Relaxed structures: BaCl2

In BaCl2, a fraction x of the Cl atoms was replaced by I. Every composition used one cell of 12 atoms with 8 of these sites, and the atoms and the lattice relaxed.

BaCl2 (Pnma), relaxed in LDA:
{"group": "Pnma", "cell": {"a": 7.63, "b": 4.589, "c": 9.221}, "sites": [["Ba", "4c", 0.2484, 0.25, 0.8795], ["Cl", "4c", 0.0324, 0.25, 0.1723], ["Cl", "4c", 0.1431, 0.25, 0.5679]]}

Ba4ICl7 (Pm), relaxed in r2SCAN:
{"group": "Pm", "cell": {"a": 8.15, "b": 4.792, "c": 9.553, "beta": 90.35}, "sites": [["Ba", "1a", 0.262, 0, 0.8689], ["Ba", "1a", 0.7584, 0, 0.6206], ["Ba", "1b", 0.2567, 0.5, 0.388], ["Ba", "1b", 0.727, 0.5, 0.1201], ["Cl", "1a", 0.1427, 0, 0.5677], ["Cl", "1a", 0.5273, 0, 0.334], ["Cl", "1a", 0.6407, 0, 0.9281], ["Cl", "1b", 0.3571, 0.5, 0.0651], ["Cl", "1b", 0.4724, 0.5, 0.67], ["Cl", "1b", 0.8525, 0.5, 0.4352], ["Cl", "1b", 0.9707, 0.5, 0.8276], ["I", "1a", 0.0324, 0, 0.1747]]}

Ba4I5Cl3 (Pm), relaxed in r2SCAN:
{"group": "Pm", "cell": {"a": 8.694, "b": 5.108, "c": 10.496, "beta": 96.93}, "sites": [["Ba", "1a", 0.224, 0, 0.9347], ["Ba", "1a", 0.7632, 0, 0.5947], ["Ba", "1b", 0.2497, 0.5, 0.3881], ["Ba", "1b", 0.7156, 0.5, 0.1354], ["Cl", "1b", 0.3379, 0.5, 0.0833], ["Cl", "1b", 0.5448, 0.5, 0.5902], ["Cl", "1b", 0.8807, 0.5, 0.4254], ["I", "1a", 0.0147, 0, 0.1945], ["I", "1a", 0.1853, 0, 0.602], ["I", "1a", 0.525, 0, 0.3037], ["I", "1a", 0.6093, 0, 0.9075], ["I", "1b", 0.95, 0.5, 0.8405]]}

Ba4I7Cl (Pm), relaxed in r2SCAN:
{"group": "Pm", "cell": {"a": 8.973, "b": 5.231, "c": 10.579, "beta": 92.33}, "sites": [["Ba", "1a", 0.2185, 0, 0.6244], ["Ba", "1a", 0.7494, 0, 0.8635], ["Ba", "1b", 0.2617, 0.5, 0.1218], ["Ba", "1b", 0.7466, 0.5, 0.4074], ["Cl", "1a", 0.8525, 0, 0.5668], ["I", "1a", 0.3642, 0, 0.9277], ["I", "1a", 0.4676, 0, 0.3432], ["I", "1a", 0.995, 0, 0.1486], ["I", "1b", 0.025, 0.5, 0.8157], ["I", "1b", 0.1316, 0.5, 0.4281], ["I", "1b", 0.5299, 0.5, 0.6743], ["I", "1b", 0.658, 0.5, 0.0784]]}

BaI2 (Pnma), relaxed in LDA:
{"group": "Pnma", "cell": {"a": 8.643, "b": 5.123, "c": 10.447}, "sites": [["Ba", "4c", 0.2498, 0.25, 0.8764], ["I", "4c", 0.0289, 0.25, 0.1689], ["I", "4c", 0.1439, 0.25, 0.5678]]}

BaI2 (Pnma), relaxed in r2SCAN:
{"group": "Pnma", "cell": {"a": 8.976, "b": 5.36, "c": 10.777}, "sites": [["Ba", "4c", 0.2472, 0.25, 0.8835], ["I", "4c", 0.0238, 0.25, 0.1661], ["I", "4c", 0.1429, 0.25, 0.5717]]}
